Relaxed structures: CdTe

In CdTe, one Cd atom in 12 was replaced by Mn, Zn or Ga. All runs used one cell of 24 atoms, in which the atoms and the lattice relaxed.

CdTe (P3121), relaxed in r2SCAN+rVV10:
{"group": "P3_121", "cell": {"a": 4.524, "c": 10.433}, "sites": [["Cd", "3a", 0, 0.498, "2/3"], ["Te", "3b", 0, 0.499, "1/6"]]}

Mn substituting for Cd in CdTe (P3121), 1 in 12, spin-polarized, relaxed in r2SCAN:
24
Lattice="9.1067 0 0 -4.5534 7.8546 -0.0002 0 -0.0002 10.4573" pbc="T T T"
Cd 1.134 1.96 0.015
Cd 5.668 1.952 0.008
Cd -1.135 5.893 0.015
Cd 3.438 5.901 0.008
Te 7.951 1.985 1.744
Te 1.156 5.87 1.744
Te 3.4 1.895 1.784
Te -3.4 5.96 1.784
Mn 2.278 0 3.486
Cd 6.831 0 3.486
Cd 0.001 3.927 3.519
Cd 4.554 3.927 3.452
Te 1.153 1.894 5.187
Te 5.709 1.984 5.227
Te 3.397 5.87 5.227
Te -1.154 5.96 5.187
Cd -1.115 1.954 6.963
Cd 3.418 1.961 6.956
Cd 1.114 5.902 6.963
Cd 5.688 5.894 6.957
Te 2.277 0 8.714
Te 6.831 0 8.714
Te 0 3.927 8.707
Te 4.554 3.927 8.721

Mn substituting for Cd in CdTe (P3121), 1 in 12, spin-polarized, relaxed in r2SCAN+rVV10:
24
Lattice="9.0361 0 0 -4.5181 7.7933 0.0009 0 0.0012 10.4161" pbc="T T T"
Cd 1.129 1.949 0.017
Cd 5.625 1.942 0.008
Cd -1.124 5.852 0.017
Cd 3.416 5.861 0.008
Te 7.889 1.969 1.737
Te 1.15 5.82 1.737
Te 3.376 1.876 1.778
Te -3.374 5.914 1.778
Cd 4.514 3.897 3.437
Mn 2.255 0 3.472
Cd 6.772 0 3.472
Cd -0.004 3.897 3.508
Te 1.144 1.88 5.167
Te 5.668 1.974 5.208
Te 3.371 5.825 5.208
Te -1.142 5.918 5.167
Cd -1.102 1.933 6.937
Cd 3.394 1.942 6.928
Cd 5.647 5.845 6.928
Cd 1.107 5.852 6.937
Te 2.256 0.001 8.68
Te 6.773 0.001 8.68
Te -0.003 3.897 8.675
Te 4.515 3.898 8.686

Zn substituting for Cd in CdTe (P3121), 1 in 12, relaxed in r2SCAN:
24
Lattice="9.1248 0 0 -4.5624 7.8123 0 0 0.0001 10.418" pbc="T T T"
Cd 5.658 1.923 0.02
Cd 1.139 1.952 0.031
Cd -1.137 5.865 0.031
Cd 3.469 5.895 0.02
Te 7.955 1.983 1.729
Te 1.171 5.827 1.729
Te 3.398 1.84 1.817
Te -3.396 5.971 1.817
Cd 4.56 3.906 3.436
Zn 2.28 0 3.473
Cd 6.841 0 3.473
Cd -0.002 3.906 3.509
Te 1.166 1.841 5.128
Te -1.165 5.973 5.129
Te 5.734 1.986 5.216
Te 3.392 5.829 5.216
Cd -1.093 1.917 6.925
Cd 3.426 1.947 6.914
Cd -3.423 5.86 6.914
Cd 1.096 5.889 6.926
Te 2.28 0 8.682
Te 6.842 0 8.682
Te -0.002 3.906 8.658
Te 4.56 3.907 8.705

Zn substituting for Cd in CdTe (P3121), 1 in 12, relaxed in r2SCAN+rVV10:
24
Lattice="9.0568 0 0 -4.5284 7.754 -0.0003 0 -0.0004 10.3699" pbc="T T T"
Cd 1.131 1.938 0.031
Cd 5.612 1.903 0.02
Cd -1.131 5.816 0.031
Cd 3.445 5.851 0.02
Te 7.893 1.973 1.72
Te 1.164 5.781 1.72
Te 3.373 1.824 1.809
Te -3.372 5.929 1.809
Cd 4.528 3.877 3.416
Zn 2.264 0 3.457
Cd 6.792 0 3.457
Cd 0 3.877 3.497
Te 1.156 1.824 5.104
Te -1.156 5.929 5.104
Te 5.692 1.973 5.193
Te 3.365 5.781 5.193
Cd -1.083 1.903 6.893
Cd 3.398 1.938 6.881
Cd -3.397 5.816 6.881
Cd 1.083 5.851 6.893
Te 2.264 0 8.642
Te 6.793 0 8.642
Te 0 3.877 8.618
Te 4.528 3.877 8.665

Ga substituting for Cd in CdTe (P3121), 1 in 12, relaxed in r2SCAN:
24
Lattice="9.1354 0 0 -4.5677 7.8398 0 0 0.0001 10.5151" pbc="T T T"
Cd 1.137 1.938 0.025
Cd -1.136 5.904 0.024
Te 3.445 1.905 1.771
Te 7.985 1.972 1.755
Te -3.444 5.933 1.771
Te 1.151 5.867 1.755
Ga 2.283 0 3.505
Cd 6.85 0 3.505
Cd -0.002 3.92 3.517
Cd 4.566 3.92 3.493
Te 1.124 1.907 5.239
Te -1.123 5.935 5.239
Te 5.718 1.973 5.255
Te 3.418 5.868 5.255
Cd 3.432 1.936 6.986
Cd -1.152 1.981 7.02
Cd -3.431 5.902 6.985
Cd 1.154 5.856 7.02
Te 4.567 3.92 8.741
Te 2.283 0 8.763
Te 6.851 0 8.763
Te -0.001 3.92 8.784
Cd 5.722 1.984 10.505
Cd 3.416 5.859 10.505

Ga substituting for Cd in CdTe (P3121), 1 in 12, relaxed in PBEsol:
24
Lattice="9.0557 0 0 -4.5279 7.7634 -0.0001 0 0 10.328" pbc="T T T"
Cd 1.129 1.92 0.028
Cd -1.124 5.853 0.028
Te 3.42 1.878 1.736
Te -1.139 1.953 1.726
Te 1.142 5.805 1.726
Te -3.417 5.881 1.735
Ga 2.261 0 3.443
Cd 6.786 0 3.443
Cd 4.523 3.882 3.422
Cd -0.005 3.882 3.463
Te 1.11 1.883 5.15
Te -1.108 5.885 5.15
Te 5.67 1.959 5.159
Te 3.389 5.81 5.159
Cd 3.404 1.91 6.857
Cd -1.144 1.962 6.898
Cd -3.399 5.844 6.857
Cd 1.15 5.79 6.897
Te 2.261 0 8.607
Te 6.787 0 8.607
Te -0.003 3.881 8.633
Te 4.525 3.882 8.581
Cd 5.678 1.973 10.317
Cd 3.384 5.802 10.315

Ga substituting for Cd in CdTe (P3121), 1 in 12, relaxed in r2SCAN+rVV10:
24
Lattice="9.063 0 0 -4.5315 7.7725 0.0001 0 0.0002 10.4783" pbc="T T T"
Cd 1.128 1.92 0.027
Cd -1.127 5.853 0.027
Te 7.92 1.958 1.75
Te 1.143 5.815 1.749
Te 3.418 1.884 1.765
Te -3.418 5.888 1.765
Ga 2.265 0 3.493
Cd 6.797 0 3.493
Cd 0 3.887 3.509
Cd 4.531 3.886 3.476
Te 1.114 1.885 5.221
Te 5.674 1.958 5.236
Te 3.389 5.815 5.236
Te -1.113 5.888 5.221
Cd 3.404 1.919 6.958
Cd -1.144 1.967 6.996
Cd 1.145 5.805 6.996
Cd -3.404 5.853 6.959
Te 2.266 0 8.732
Te 6.797 0 8.732
Te 4.531 3.886 8.709
Te 0 3.887 8.755
Cd 5.676 1.968 10.468
Cd 3.387 5.805 10.468
